Computed properties of Li2VScO4 (P2/m)

Li2VScO4 was derived from Li2VAlO4 (P2/m; itself made from LiVO2 by substitution) by replacing Al by Sc.

How was it computed?
The geometry is from PBE (VASP, 520 eV cutoff) under symmetry constraints. Values from the machine-learned potential SevenNet-0 follow a separate relaxation.

Computing times, on virtual CPUs of a shared server
Method | k-points | One run
PBE (VASP) | 8×13×8 | 2.5 min on 8 CPUs
SevenNet-0 | n/a | under 1 s on 1 CPU
One run is the wall time to compute the 8-atom cell from scratch, at fixed geometry with those k-points, plus any analysis of its bands, orbitals and charges, which differs between methods.

The density of states is a broadened average over interpolated bands, and can be 20% or more from the value at the Fermi level itself. PBE often misses the gap of magnetic compounds like this one. The spins were started parallel, and another order may lie lower.

Where are the atoms?
The crystal is monoclinic (P2/m). Its primitive cell in fractional coordinates:
a, b, c = 5.238, 3.001, 5.242 Å; α, β, γ = 90°, 110.03°, 90°
Li 0 0 0
Li 0.5 0.5 0
O 0.2523 0 0.7337
O 0.7477 0 0.2663
O 0.7352 0.5 0.7305
O 0.2648 0.5 0.2695
Sc 0 0.5 0.5
V 0.5 0 0.5

What does the calculation predict?
Property | PBE | SevenNet-0
Formation energy (eV/atom) | −2.587 | n/a
Spin moment per atom (μB) | 0.25 | n/a
Volume per atom (Å³) | 9.68 | 9.95
Density of states at E_F (states/eV per atom) | 0.33 | n/a

It has no band gap in PBE, and the states at the Fermi level are mainly V d.

What is known of its stability?
At 0 K, SevenNet-0 finds it unstable, with imaginary vibration at the zone centre (down to 35i cm⁻¹).